Relaxed structures: Sc3SnO2

Shear strain was applied to Sc3SnO2 between [0001] and [1-100]. The strain is the decrease of the right angle between them, in hundredths of a radian. Indices refer to the conventional cell of the ordered crystal (P63/mmc). Only the atoms relaxed in the strained cells.

Sc3SnO2 (P63/mmc), +0.75% shear strain between [0001] and [1-100], relaxed in r2SCAN:
{"group": "C2/m", "cell": {"a": 5.575, "b": 3.219, "c": 19.667, "beta": 90.43}, "sites": [["O", "4i", 0.166, 0.5, 0.9395], ["O", "4i", 0.1674, 0.5, 0.5605], ["Sc", "2a", 0, 0, 0], ["Sc", "2c", 0, 0, 0.5], ["Sc", "4i", 0.166, 0.5, 0.3704], ["Sc", "4i", 0.1674, 0.5, 0.1296], ["Sn", "4i", 0.0001, 0, 0.25]]}

Sc3SnO2 (P63/mmc), +0.75% shear strain between [0001] and [1-100], relaxed in PBEsol:
{"group": "C2/m", "cell": {"a": 5.53, "b": 3.193, "c": 19.49, "beta": 90.43}, "sites": [["O", "4i", 0.166, 0.5, 0.9383], ["O", "4i", 0.1673, 0.5, 0.5617], ["Sc", "2a", 0, 0, 0], ["Sc", "2c", 0, 0, 0.5], ["Sc", "4i", 0.1658, 0.5, 0.371], ["Sc", "4i", 0.1675, 0.5, 0.129], ["Sn", "4i", 0.0001, 0, 0.25]]}

Sc3SnO2 (P63/mmc), +0.75% shear strain between [0001] and [1-100], relaxed in HSE06:
{"group": "C2/m", "cell": {"a": 5.561, "b": 3.211, "c": 19.675, "beta": 90.43}, "sites": [["O", "4i", 0.1659, 0.5, 0.9402], ["O", "4i", 0.1675, 0.5, 0.5598], ["Sc", "2a", 0, 0, 0], ["Sc", "2c", 0, 0, 0.5], ["Sc", "4i", 0.1661, 0.5, 0.3701], ["Sc", "4i", 0.1673, 0.5, 0.1299], ["Sn", "4i", 0.0001, 0, 0.25]]}

Sc3SnO2 (P63/mmc), +1.5% shear strain between [0001] and [1-100], relaxed in r2SCAN:
{"group": "C2/m", "cell": {"a": 5.575, "b": 3.219, "c": 19.667, "beta": 90.86}, "sites": [["O", "4i", 0.1652, 0.5, 0.9395], ["O", "4i", 0.1681, 0.5, 0.5605], ["Sc", "2a", 0, 0, 0], ["Sc", "2c", 0, 0, 0.5], ["Sc", "4i", 0.1653, 0.5, 0.3704], ["Sc", "4i", 0.1681, 0.5, 0.1296], ["Sn", "4i", 0.0004, 0, 0.25]]}

Sc3SnO2 (P63/mmc), +1.5% shear strain between [0001] and [1-100], relaxed in PBEsol:
{"group": "C2/m", "cell": {"a": 5.53, "b": 3.193, "c": 19.49, "beta": 90.86}, "sites": [["O", "4i", 0.1653, 0.5, 0.9383], ["O", "4i", 0.168, 0.5, 0.5617], ["Sc", "2a", 0, 0, 0], ["Sc", "2c", 0, 0, 0.5], ["Sc", "4i", 0.165, 0.5, 0.371], ["Sc", "4i", 0.1684, 0.5, 0.129], ["Sn", "4i", 0.0005, 0, 0.25]]}

Sc3SnO2 (P63/mmc), +1.5% shear strain between [0001] and [1-100], relaxed in HSE06:
{"group": "C2/m", "cell": {"a": 5.561, "b": 3.211, "c": 19.675, "beta": 90.86}, "sites": [["O", "4i", 0.1651, 0.5, 0.9402], ["O", "4i", 0.1682, 0.5, 0.5598], ["Sc", "2a", 0, 0, 0], ["Sc", "2c", 0, 0, 0.5], ["Sc", "4i", 0.1654, 0.5, 0.3701], ["Sc", "4i", 0.168, 0.5, 0.1299], ["Sn", "4i", 0.0005, 0, 0.25]]}

Sc3SnO2 (P63/mmc), +2.25% shear strain between [0001] and [1-100], relaxed in r2SCAN:
{"group": "C2/m", "cell": {"a": 5.575, "b": 3.219, "c": 19.668, "beta": 91.29}, "sites": [["O", "4i", 0.1645, 0.5, 0.9395], ["O", "4i", 0.1688, 0.5, 0.5605], ["Sc", "2a", 0, 0, 0], ["Sc", "2c", 0, 0, 0.5], ["Sc", "4i", 0.1646, 0.5, 0.3704], ["Sc", "4i", 0.1689, 0.5, 0.1296], ["Sn", "4i", 0.001, 0, 0.25]]}

Sc3SnO2 (P63/mmc), +2.25% shear strain between [0001] and [1-100], relaxed in PBEsol:
{"group": "C2/m", "cell": {"a": 5.53, "b": 3.193, "c": 19.491, "beta": 91.29}, "sites": [["O", "4i", 0.1646, 0.5, 0.9383], ["O", "4i", 0.1687, 0.5, 0.5617], ["Sc", "2a", 0, 0, 0], ["Sc", "2c", 0, 0, 0.5], ["Sc", "4i", 0.1642, 0.5, 0.371], ["Sc", "4i", 0.1693, 0.5, 0.129], ["Sn", "4i", 0.001, 0, 0.25]]}

Sc3SnO2 (P63/mmc), +2.25% shear strain between [0001] and [1-100], relaxed in HSE06:
{"group": "C2/m", "cell": {"a": 5.561, "b": 3.211, "c": 19.676, "beta": 91.29}, "sites": [["O", "4i", 0.1643, 0.5, 0.9402], ["O", "4i", 0.169, 0.5, 0.5598], ["Sc", "2a", 0, 0, 0], ["Sc", "2c", 0, 0, 0.5], ["Sc", "4i", 0.1648, 0.5, 0.3701], ["Sc", "4i", 0.1688, 0.5, 0.1299], ["Sn", "4i", 0.0011, 0, 0.25]]}
